Relaxed structures: BaTiO3

Biaxial strain was applied to BaTiO3 in the (0001) plane. Positive strain is tensile. The atoms and the rest of the lattice relaxed, so that the only stress is the imposed one.

BaTiO3 (R3m), -1.6% biaxial strain in the (0001) plane, relaxed in PBE (Quantum ESPRESSO):
{"group": "R3m", "cell": {"a": 5.647, "c": 7.118}, "sites": [["Ba", "3a", 0, 0, 0.998], ["O", "9b", 0.005, 0.5025, 0.0155], ["Ti", "3a", 0, 0, 0.4844]]}

BaTiO3 (R3m), -0.8% biaxial strain in the (0001) plane, relaxed in PBE (Quantum ESPRESSO):
{"group": "R3m", "cell": {"a": 5.693, "c": 7.101}, "sites": [["Ba", "3a", 0, 0, 0.9975], ["O", "9b", 0.0062, 0.5031, 0.0161], ["Ti", "3a", 0, 0, 0.4831]]}

BaTiO3 (R3m), +0.8% biaxial strain in the (0001) plane, relaxed in PBE (Quantum ESPRESSO):
{"group": "R3m", "cell": {"a": 5.785, "c": 7.072}, "sites": [["Ba", "3a", 0, 0, 0.0037], ["O", "9b", 0.1711, 0.3423, 0.316], ["Ti", "3a", 0, 0, 0.5193]]}

BaTiO3 (R3m), +1.6% biaxial strain in the (0001) plane, relaxed in PBE (Quantum ESPRESSO):
{"group": "R3m", "cell": {"a": 5.831, "c": 7.061}, "sites": [["Ba", "3a", 0, 0, 0.0044], ["O", "9b", 0.1719, 0.3438, 0.3154], ["Ti", "3a", 0, 0, 0.5205]]}

BaTiO3 (R3m), +1.6% biaxial strain in the (0001) plane, other dimensions held, relaxed in PBE (Quantum ESPRESSO):
{"group": "R3m", "cell": {"a": 5.831, "c": 7.085}, "sites": [["Ba", "3a", 0, 0, 0.0047], ["O", "9b", 0.172, 0.3439, 0.3151], ["Ti", "3a", 0, 0, 0.521]]}
